Relaxed structures: NbRuCoAl

A uniaxial stress strained NbRuCoAl along [001]. Positive strain is tensile. The atoms and the rest of the lattice relaxed, so that the only stress is the imposed one.

NbRuCoAl (P4mm), relaxed in PBE (Quantum ESPRESSO):
{"group": "P4mm", "cell": {"a": 3.095, "c": 5.86}, "sites": [["Al", "1a", 0, 0, 0.0071], ["Co", "1b", 0.5, 0.5, 0.2462], ["Nb", "1a", 0, 0, 0.4897], ["Ru", "1b", 0.5, 0.5, 0.7569]]}

NbRuCoAl (P4mm), -1% uniaxial strain along [001], relaxed in PBEsol (VASP):
{"group": "P4mm", "cell": {"a": 3.07, "c": 5.751}, "sites": [["Al", "1a", 0, 0, 0.0073], ["Co", "1b", 0.5, 0.5, 0.2464], ["Nb", "1a", 0, 0, 0.4893], ["Ru", "1b", 0.5, 0.5, 0.757]]}

NbRuCoAl (P4mm), -1% uniaxial strain along [001], relaxed in PBE (Quantum ESPRESSO):
{"group": "P4mm", "cell": {"a": 3.105, "c": 5.802}, "sites": [["Al", "1a", 0, 0, 0.007], ["Co", "1b", 0.5, 0.5, 0.2462], ["Nb", "1a", 0, 0, 0.4896], ["Ru", "1b", 0.5, 0.5, 0.7571]]}

NbRuCoAl (P4mm), +1% uniaxial strain along [001], relaxed in PBEsol (VASP):
{"group": "P4mm", "cell": {"a": 3.05, "c": 5.868}, "sites": [["Al", "1a", 0, 0, 0.0075], ["Co", "1b", 0.5, 0.5, 0.2462], ["Nb", "1a", 0, 0, 0.4895], ["Ru", "1b", 0.5, 0.5, 0.7568]]}

NbRuCoAl (P4mm), +1% uniaxial strain along [001], relaxed in PBE (Quantum ESPRESSO):
{"group": "P4mm", "cell": {"a": 3.085, "c": 5.919}, "sites": [["Al", "1a", 0, 0, 0.0072], ["Co", "1b", 0.5, 0.5, 0.246], ["Nb", "1a", 0, 0, 0.4899], ["Ru", "1b", 0.5, 0.5, 0.7568]]}

NbRuCoAl (P4mm), +2% uniaxial strain along [001], relaxed in PBEsol (VASP):
{"group": "P4mm", "cell": {"a": 3.039, "c": 5.926}, "sites": [["Al", "1a", 0, 0, 0.0076], ["Co", "1b", 0.5, 0.5, 0.2456], ["Nb", "1a", 0, 0, 0.4898], ["Ru", "1b", 0.5, 0.5, 0.757]]}

NbRuCoAl (P4mm), +2% uniaxial strain along [001], relaxed in PBE (Quantum ESPRESSO):
{"group": "P4mm", "cell": {"a": 3.075, "c": 5.978}, "sites": [["Al", "1a", 0, 0, 0.0073], ["Co", "1b", 0.5, 0.5, 0.2455], ["Nb", "1a", 0, 0, 0.4903], ["Ru", "1b", 0.5, 0.5, 0.757]]}

NbRuCoAl (P4mm), +2% uniaxial strain along [001], relaxed in r2SCAN (VASP):
{"group": "P4mm", "cell": {"a": 3.056, "c": 5.949}, "sites": [["Al", "1a", 0, 0, 0.0074], ["Co", "1b", 0.5, 0.5, 0.2464], ["Nb", "1a", 0, 0, 0.4895], ["Ru", "1b", 0.5, 0.5, 0.7568]]}

NbRuCoAl (P4mm), +2% uniaxial strain along [001], other dimensions held, relaxed in PBEsol (VASP):
{"group": "P4mm", "cell": {"a": 3.06, "c": 5.926}, "sites": [["Al", "1a", 0, 0, 0.0073], ["Co", "1b", 0.5, 0.5, 0.2471], ["Nb", "1a", 0, 0, 0.4897], ["Ru", "1b", 0.5, 0.5, 0.7559]]}

NbRuCoAl (P4mm), +2% uniaxial strain along [001], other dimensions held, relaxed in PBE (Quantum ESPRESSO):
{"group": "P4mm", "cell": {"a": 3.095, "c": 5.978}, "sites": [["Al", "1a", 0, 0, 0.007], ["Co", "1b", 0.5, 0.5, 0.2468], ["Nb", "1a", 0, 0, 0.4902], ["Ru", "1b", 0.5, 0.5, 0.756]]}
